Relaxed structures: GeSiCSn

One point defect at a time was put into GeSiCSn: Si vacancy; Sn vacancy. The perfect cell has 28 atoms. Its lattice was held, and the atoms relaxed.

A neutral Sn vacancy in GeSiCSn (R3m), 28-atom cell, relaxed in PBE:
{"group": "R3", "cell": {"a": 9.973, "c": 18.557}, "sites": [["C", "3a", 0, 0, 0.9522], ["C", "9b", 0.0494, 0.4404, 0.2934], ["C", "9b", 0.1403, 0.7081, 0.9543], ["Ge", "3a", 0, 0, 0.4613], ["Ge", "9b", 0.054, 0.241, 0.1055], ["Ge", "9b", 0.1376, 0.7155, 0.4389], ["Si", "3a", 0, 0, 0.0529], ["Si", "9b", 0.0475, 0.2354, 0.7206], ["Si", "9b", 0.1572, 0.7114, 0.0553], ["Sn", "9b", 0.0427, 0.2356, 0.2493], ["Sn", "9b", 0.1414, 0.7119, 0.5828]]}
